Relaxed structures: BaGa4Al3

In BaGa4Al3, every Al atom was replaced by Si, Zn or Ge. Each began in the structure of BaGa4Al3, and the atoms and the lattice relaxed within its symmetry.

BaGa4Al3 (P4/mmm), relaxed in SG4 (VASP):
{"group": "P4/mmm", "cell": {"a": 4.672, "c": 7.705}, "sites": [["Al", "1b", 0, 0, 0.5], ["Al", "2h", 0.5, 0.5, 0.171], ["Ba", "1a", 0, 0, 0], ["Ga", "4i", 0, 0.5, 0.3303]]}

BaGa4Al3 (P4/mmm), relaxed in AM05 (VASP):
{"group": "P4/mmm", "cell": {"a": 4.679, "c": 7.716}, "sites": [["Al", "1b", 0, 0, 0.5], ["Al", "2h", 0.5, 0.5, 0.1711], ["Ba", "1a", 0, 0, 0], ["Ga", "4i", 0, 0.5, 0.3304]]}

BaGa4Al3 (P4/mmm), relaxed in vdW-DF-C09 (SIESTA):
{"group": "P4/mmm", "cell": {"a": 4.723, "c": 7.75}, "sites": [["Al", "1b", 0, 0, 0.5], ["Al", "2h", 0.5, 0.5, 0.1709], ["Ba", "1a", 0, 0, 0], ["Ga", "4i", 0, 0.5, 0.3292]]}

BaGa4Si3 (P4/mmm), relaxed in PBEsol (our DFT code):
{"group": "P4/mmm", "cell": {"a": 4.733, "c": 7.097}, "sites": [["Ba", "1a", 0, 0, 0], ["Ga", "4i", 0, 0.5, 0.3217], ["Si", "1b", 0, 0, 0.5], ["Si", "2h", 0.5, 0.5, 0.1721]]}

BaGa4Si3 (P4/mmm), relaxed in SG4 (VASP):
{"group": "P4/mmm", "cell": {"a": 4.713, "c": 7.094}, "sites": [["Ba", "1a", 0, 0, 0], ["Ga", "4i", 0, 0.5, 0.3217], ["Si", "1b", 0, 0, 0.5], ["Si", "2h", 0.5, 0.5, 0.1717]]}

BaGa4Si3 (P4/mmm), relaxed in AM05 (VASP):
{"group": "P4/mmm", "cell": {"a": 4.728, "c": 7.091}, "sites": [["Ba", "1a", 0, 0, 0], ["Ga", "4i", 0, 0.5, 0.3217], ["Si", "1b", 0, 0, 0.5], ["Si", "2h", 0.5, 0.5, 0.1722]]}

BaGa4Si3 (P4/mmm), relaxed in r2SCAN+SOC (our DFT code):
{"group": "P4/mmm", "cell": {"a": 4.776, "c": 7.149}, "sites": [["Ba", "1a", 0, 0, 0], ["Ga", "4i", 0, 0.5, 0.3233], ["Si", "1b", 0, 0, 0.5], ["Si", "2h", 0.5, 0.5, 0.1731]]}

BaGa4Si3 (P4/mmm), relaxed in HSE06 (our DFT code):
{"group": "P4/mmm", "cell": {"a": 4.768, "c": 7.192}, "sites": [["Ba", "1a", 0, 0, 0], ["Ga", "4i", 0, 0.5, 0.3219], ["Si", "1b", 0, 0, 0.5], ["Si", "2h", 0.5, 0.5, 0.1701]]}

BaGa4Si3 (P4/mmm), relaxed in vdW-DF-C09 (SIESTA):
{"group": "P4/mmm", "cell": {"a": 4.792, "c": 7.142}, "sites": [["Ba", "1a", 0, 0, 0], ["Ga", "4i", 0, 0.5, 0.3209], ["Si", "1b", 0, 0, 0.5], ["Si", "2h", 0.5, 0.5, 0.1723]]}

BaGa4Zn3 (P4/mmm), relaxed in SG4 (VASP):
{"group": "P4/mmm", "cell": {"a": 4.408, "c": 8.106}, "sites": [["Ba", "1a", 0, 0, 0], ["Ga", "4i", 0, 0.5, 0.3295], ["Zn", "1b", 0, 0, 0.5], ["Zn", "2h", 0.5, 0.5, 0.1567]]}

BaGa4Zn3 (P4/mmm), relaxed in AM05 (VASP):
{"group": "P4/mmm", "cell": {"a": 4.418, "c": 8.108}, "sites": [["Ba", "1a", 0, 0, 0], ["Ga", "4i", 0, 0.5, 0.3296], ["Zn", "1b", 0, 0, 0.5], ["Zn", "2h", 0.5, 0.5, 0.1572]]}

BaGa4Zn3 (P4/mmm), relaxed in HSE06 (our DFT code):
{"group": "P4/mmm", "cell": {"a": 4.521, "c": 8.164}, "sites": [["Ba", "1a", 0, 0, 0], ["Ga", "4i", 0, 0.5, 0.3312], ["Zn", "1b", 0, 0, 0.5], ["Zn", "2h", 0.5, 0.5, 0.1589]]}

BaGa4Zn3 (P4/mmm), relaxed in vdW-DF-C09 (SIESTA):
{"group": "P4/mmm", "cell": {"a": 4.434, "c": 8.069}, "sites": [["Ba", "1a", 0, 0, 0], ["Ga", "4i", 0, 0.5, 0.3276], ["Zn", "1b", 0, 0, 0.5], ["Zn", "2h", 0.5, 0.5, 0.1557]]}

BaGa4Ge3 (P4/mmm), relaxed in PBEsol (our DFT code):
{"group": "P4/mmm", "cell": {"a": 4.851, "c": 7.248}, "sites": [["Ba", "1a", 0, 0, 0], ["Ga", "4i", 0, 0.5, 0.3239], ["Ge", "1b", 0, 0, 0.5], ["Ge", "2h", 0.5, 0.5, 0.1775]]}

BaGa4Ge3 (P4/mmm), relaxed in SG4 (VASP):
{"group": "P4/mmm", "cell": {"a": 4.829, "c": 7.258}, "sites": [["Ba", "1a", 0, 0, 0], ["Ga", "4i", 0, 0.5, 0.3242], ["Ge", "1b", 0, 0, 0.5], ["Ge", "2h", 0.5, 0.5, 0.1772]]}

BaGa4Ge3 (P4/mmm), relaxed in AM05 (VASP):
{"group": "P4/mmm", "cell": {"a": 4.85, "c": 7.25}, "sites": [["Ba", "1a", 0, 0, 0], ["Ga", "4i", 0, 0.5, 0.3242], ["Ge", "1b", 0, 0, 0.5], ["Ge", "2h", 0.5, 0.5, 0.1775]]}

BaGa4Ge3 (P4/mmm), relaxed in r2SCAN+SOC (our DFT code):
{"group": "P4/mmm", "cell": {"a": 4.895, "c": 7.287}, "sites": [["Ba", "1a", 0, 0, 0], ["Ga", "4i", 0, 0.5, 0.3255], ["Ge", "1b", 0, 0, 0.5], ["Ge", "2h", 0.5, 0.5, 0.1781]]}

BaGa4Ge3 (P4/mmm), relaxed in HSE06 (our DFT code):
{"group": "P4/mmm", "cell": {"a": 4.885, "c": 7.389}, "sites": [["Ba", "1a", 0, 0, 0], ["Ga", "4i", 0, 0.5, 0.3246], ["Ge", "1b", 0, 0, 0.5], ["Ge", "2h", 0.5, 0.5, 0.1748]]}

BaGa4Ge3 (P4/mmm), relaxed in vdW-DF-C09 (SIESTA):
{"group": "P4/mmm", "cell": {"a": 4.92, "c": 7.29}, "sites": [["Ba", "1a", 0, 0, 0], ["Ga", "4i", 0, 0.5, 0.3229], ["Ge", "1b", 0, 0, 0.5], ["Ge", "2h", 0.5, 0.5, 0.1782]]}

BaGa4Si3 (P4/mmm), held on the lattice of BaGa4Al3, relaxed in r2SCAN (our DFT code):
{"group": "P4/mmm", "cell": {"a": 4.715, "c": 7.764}, "sites": [["Ba", "1a", 0, 0, 0], ["Ga", "4i", 0, 0.5, 0.3274], ["Si", "1b", 0, 0, 0.5], ["Si", "2h", 0.5, 0.5, 0.1624]]}

BaGa4Si3 (P4/mmm), held on the lattice of BaGa4Al3, relaxed in PBEsol (our DFT code):
{"group": "P4/mmm", "cell": {"a": 4.683, "c": 7.703}, "sites": [["Ba", "1a", 0, 0, 0], ["Ga", "4i", 0, 0.5, 0.326], ["Si", "1b", 0, 0, 0.5], ["Si", "2h", 0.5, 0.5, 0.1605]]}

BaGa4Si3 (P4/mmm), held on the lattice of BaGa4Al3, relaxed in SG4 (VASP):
{"group": "P4/mmm", "cell": {"a": 4.672, "c": 7.705}, "sites": [["Ba", "1a", 0, 0, 0], ["Ga", "4i", 0, 0.5, 0.3262], ["Si", "1b", 0, 0, 0.5], ["Si", "2h", 0.5, 0.5, 0.1604]]}

BaGa4Si3 (P4/mmm), held on the lattice of BaGa4Al3, relaxed in AM05 (VASP):
{"group": "P4/mmm", "cell": {"a": 4.679, "c": 7.716}, "sites": [["Ba", "1a", 0, 0, 0], ["Ga", "4i", 0, 0.5, 0.3262], ["Si", "1b", 0, 0, 0.5], ["Si", "2h", 0.5, 0.5, 0.1603]]}

BaGa4Si3 (P4/mmm), held on the lattice of BaGa4Al3, relaxed in r2SCAN+SOC (our DFT code):
{"group": "P4/mmm", "cell": {"a": 4.714, "c": 7.763}, "sites": [["Ba", "1a", 0, 0, 0], ["Ga", "4i", 0, 0.5, 0.3274], ["Si", "1b", 0, 0, 0.5], ["Si", "2h", 0.5, 0.5, 0.1623]]}

BaGa4Si3 (P4/mmm), held on the lattice of BaGa4Al3, relaxed in HSE06 (our DFT code):
{"group": "P4/mmm", "cell": {"a": 4.722, "c": 7.803}, "sites": [["Ba", "1a", 0, 0, 0], ["Ga", "4i", 0, 0.5, 0.3273], ["Si", "1b", 0, 0, 0.5], ["Si", "2h", 0.5, 0.5, 0.1625]]}

BaGa4Si3 (P4/mmm), held on the lattice of BaGa4Al3, relaxed in vdW-DF-C09 (SIESTA):
{"group": "P4/mmm", "cell": {"a": 4.723, "c": 7.75}, "sites": [["Ba", "1a", 0, 0, 0], ["Ga", "4i", 0, 0.5, 0.3248], ["Si", "1b", 0, 0, 0.5], ["Si", "2h", 0.5, 0.5, 0.1593]]}
